Relaxed structures: Ag3BiSe4

In Ag3BiSe4, one Ag atom in 12 (site 1 of 2) was replaced by Na, Mg or Hg. All runs used one cell of 32 atoms, in which the atoms and the lattice relaxed.

Ag3BiSe4 (I-42m), relaxed in HSE06:
{"group": "I-42m", "cell": {"a": 6.144, "c": 12.17}, "sites": [["Ag", "2a", 0, 0, 0], ["Ag", "4d", 0, 0.5, 0.25], ["Bi", "2b", 0, 0, 0.5], ["Se", "8i", 0.2463, 0.2463, 0.6259]]}

Ag3BiSe4 (I-42m), relaxed in HSE12s:
{"group": "I-42m", "cell": {"a": 6.156, "c": 12.16}, "sites": [["Ag", "2a", 0, 0, 0], ["Ag", "4d", 0, 0.5, 0.25], ["Bi", "2b", 0, 0, 0.5], ["Se", "8i", 0.2444, 0.2444, 0.6252]]}

Na substituting for Ag (site 1 of 2) in Ag3BiSe4 (I-42m), 1 in 12, relaxed in r2SCAN:
{"group": "I-4m2", "cell": {"a": 8.757, "c": 23.933}, "sites": [["Ag", "2b", 0, 0, 0.5], ["Ag", "2c", 0, 0.5, 0.25], ["Ag", "2d", 0, 0.5, 0.75], ["Ag", "16j", 0.2428, 0.2466, 0.626], ["Bi", "4e", 0, 0, 0.2469], ["Bi", "4f", 0, 0.5, 0.0018], ["Na", "2a", 0, 0, 0], ["Se", "8i", 0, 0.2434, 0.5633], ["Se", "8i", 0, 0.2505, 0.3122], ["Se", "8i", 0, 0.2586, 0.816], ["Se", "8i", 0, 0.2605, 0.0698]]}

Na substituting for Ag (site 1 of 2) in Ag3BiSe4 (I-42m), 1 in 12, relaxed in PBEsol:
{"group": "I-4m2", "cell": {"a": 8.665, "c": 23.617}, "sites": [["Ag", "2b", 0, 0, 0.5], ["Ag", "2c", 0, 0.5, 0.25], ["Ag", "2d", 0, 0.5, 0.75], ["Ag", "16j", 0.2429, 0.2448, 0.6264], ["Bi", "4e", 0, 0, 0.2449], ["Bi", "4f", 0, 0.5, 0.0012], ["Na", "2a", 0, 0, 0], ["Se", "8i", 0, 0.2355, 0.5649], ["Se", "8i", 0, 0.2538, 0.3122], ["Se", "8i", 0, 0.2588, 0.0717], ["Se", "8i", 0, 0.2668, 0.8178]]}

Na substituting for Ag (site 1 of 2) in Ag3BiSe4 (I-42m), 1 in 12, relaxed in HSE06:
{"group": "I-4m2", "cell": {"a": 8.808, "c": 23.985}, "sites": [["Ag", "2b", 0, 0, 0.5], ["Ag", "2c", 0, 0.5, 0.25], ["Ag", "2d", 0, 0.5, 0.75], ["Ag", "16j", 0.2445, 0.2489, 0.6257], ["Bi", "4e", 0, 0, 0.2488], ["Bi", "4f", 0, 0.5, 0.0019], ["Na", "2a", 0, 0, 0], ["Se", "8i", 0, 0.2431, 0.3121], ["Se", "8i", 0, 0.2461, 0.8136], ["Se", "8i", 0, 0.2558, 0.5619], ["Se", "8i", 0, 0.2653, 0.0677]]}

Na substituting for Ag (site 1 of 2) in Ag3BiSe4 (I-42m), 1 in 12, relaxed in HSE12s:
{"group": "I-4m2", "cell": {"a": 8.82, "c": 23.986}, "sites": [["Ag", "2b", 0, 0, 0.5], ["Ag", "2c", 0, 0.5, 0.25], ["Ag", "2d", 0, 0.5, 0.75], ["Ag", "16j", 0.2451, 0.2489, 0.6257], ["Bi", "4e", 0, 0, 0.249], ["Bi", "4f", 0, 0.5, 0.0016], ["Na", "2a", 0, 0, 0], ["Se", "8i", 0, 0.2418, 0.3119], ["Se", "8i", 0, 0.2438, 0.8132], ["Se", "8i", 0, 0.2572, 0.5617], ["Se", "8i", 0, 0.2665, 0.0669]]}

Mg substituting for Ag (site 1 of 2) in Ag3BiSe4 (I-42m), 1 in 12, relaxed in r2SCAN:
{"group": "I-4m2", "cell": {"a": 8.64, "c": 24.37}, "sites": [["Ag", "2b", 0, 0, 0.5], ["Ag", "2c", 0, 0.5, 0.25], ["Ag", "2d", 0, 0.5, 0.75], ["Ag", "16j", 0.2483, 0.2514, 0.6255], ["Bi", "4e", 0, 0, 0.2516], ["Bi", "4f", 0, 0.5, 0.502], ["Mg", "2a", 0, 0, 0], ["Se", "8i", 0, 0.2408, 0.064], ["Se", "8i", 0, 0.2413, 0.5655], ["Se", "8i", 0, 0.2544, 0.8134], ["Se", "8i", 0, 0.2586, 0.3149]]}

Mg substituting for Ag (site 1 of 2) in Ag3BiSe4 (I-42m), 1 in 12, relaxed in PBEsol:
{"group": "I-4m2", "cell": {"a": 8.581, "c": 23.877}, "sites": [["Ag", "2b", 0, 0, 0.5], ["Ag", "2c", 0, 0.5, 0.25], ["Ag", "2d", 0, 0.5, 0.75], ["Ag", "16j", 0.2479, 0.2503, 0.6256], ["Bi", "4e", 0, 0, 0.2504], ["Bi", "4f", 0, 0.5, 0.5023], ["Mg", "2a", 0, 0, 0], ["Se", "8i", 0, 0.2357, 0.5665], ["Se", "8i", 0, 0.2407, 0.0658], ["Se", "8i", 0, 0.261, 0.8151], ["Se", "8i", 0, 0.2616, 0.3154]]}

Mg substituting for Ag (site 1 of 2) in Ag3BiSe4 (I-42m), 1 in 12, relaxed in HSE06:
{"group": "I-4m2", "cell": {"a": 8.665, "c": 24.502}, "sites": [["Ag", "2b", 0, 0, 0.5], ["Ag", "2c", 0, 0.5, 0.25], ["Ag", "2d", 0, 0.5, 0.75], ["Ag", "16j", 0.2476, 0.2504, 0.8746], ["Bi", "4e", 0, 0, 0.2515], ["Bi", "4f", 0, 0.5, 0.5029], ["Mg", "2a", 0, 0, 0], ["Se", "8i", 0, 0.246, 0.8117], ["Se", "8i", 0, 0.2464, 0.0621], ["Se", "8i", 0, 0.2482, 0.5645], ["Se", "8i", 0, 0.2493, 0.3135]]}

Mg substituting for Ag (site 1 of 2) in Ag3BiSe4 (I-42m), 1 in 12, relaxed in HSE12s:
{"group": "I-4m2", "cell": {"a": 8.665, "c": 24.558}, "sites": [["Ag", "2b", 0, 0, 0.5], ["Ag", "2c", 0, 0.5, 0.25], ["Ag", "2d", 0, 0.5, 0.75], ["Ag", "16j", 0.2474, 0.2499, 0.8746], ["Bi", "4e", 0, 0, 0.2515], ["Bi", "4f", 0, 0.5, 0.5028], ["Mg", "2a", 0, 0, 0], ["Se", "8i", 0, 0.2442, 0.8112], ["Se", "8i", 0, 0.2467, 0.0616], ["Se", "8i", 0, 0.2471, 0.3132], ["Se", "8i", 0, 0.2504, 0.5641]]}

Hg substituting for Ag (site 1 of 2) in Ag3BiSe4 (I-42m), 1 in 12, relaxed in r2SCAN:
{"group": "I-4m2", "cell": {"a": 8.677, "c": 24.31}, "sites": [["Ag", "2b", 0, 0, 0.5], ["Ag", "2c", 0, 0.5, 0.25], ["Ag", "2d", 0, 0.5, 0.75], ["Ag", "16j", 0.2461, 0.2502, 0.6262], ["Bi", "4e", 0, 0, 0.2503], ["Bi", "4f", 0, 0.5, 0.5023], ["Hg", "2a", 0, 0, 0], ["Se", "8i", 0, 0.2404, 0.5652], ["Se", "8i", 0, 0.2484, 0.0663], ["Se", "8i", 0, 0.2557, 0.814], ["Se", "8i", 0, 0.2566, 0.314]]}

Hg substituting for Ag (site 1 of 2) in Ag3BiSe4 (I-42m), 1 in 12, relaxed in PBEsol:
{"group": "I-4m2", "cell": {"a": 8.601, "c": 23.891}, "sites": [["Ag", "2b", 0, 0, 0.5], ["Ag", "2c", 0, 0.5, 0.25], ["Ag", "2d", 0, 0.5, 0.75], ["Ag", "16j", 0.2463, 0.2495, 0.6262], ["Bi", "4e", 0, 0, 0.2495], ["Bi", "4f", 0, 0.5, 0.5025], ["Hg", "2a", 0, 0, 0], ["Se", "8i", 0, 0.2355, 0.5662], ["Se", "8i", 0, 0.2461, 0.0676], ["Se", "8i", 0, 0.2602, 0.3148], ["Se", "8i", 0, 0.2617, 0.8154]]}

Hg substituting for Ag (site 1 of 2) in Ag3BiSe4 (I-42m), 1 in 12, relaxed in HSE06:
{"group": "I-4m2", "cell": {"a": 8.699, "c": 24.451}, "sites": [["Ag", "2b", 0, 0, 0.5], ["Ag", "2c", 0, 0.5, 0.25], ["Ag", "2d", 0, 0.5, 0.75], ["Ag", "16j", 0.2473, 0.2512, 0.6261], ["Bi", "4e", 0, 0, 0.2507], ["Bi", "4f", 0, 0.5, 0.5026], ["Hg", "2a", 0, 0, 0], ["Se", "8i", 0, 0.2468, 0.8121], ["Se", "8i", 0, 0.2483, 0.5641], ["Se", "8i", 0, 0.2486, 0.313], ["Se", "8i", 0, 0.252, 0.0642]]}

Hg substituting for Ag (site 1 of 2) in Ag3BiSe4 (I-42m), 1 in 12, relaxed in HSE12s:
{"group": "I-4m2", "cell": {"a": 8.703, "c": 24.493}, "sites": [["Ag", "2b", 0, 0, 0.5], ["Ag", "2c", 0, 0.5, 0.25], ["Ag", "2d", 0, 0.5, 0.75], ["Ag", "16j", 0.2477, 0.2515, 0.626], ["Bi", "4e", 0, 0, 0.2508], ["Bi", "4f", 0, 0.5, 0.5025], ["Hg", "2a", 0, 0, 0], ["Se", "8i", 0, 0.2448, 0.8116], ["Se", "8i", 0, 0.2466, 0.3127], ["Se", "8i", 0, 0.2505, 0.5637], ["Se", "8i", 0, 0.2522, 0.0636]]}
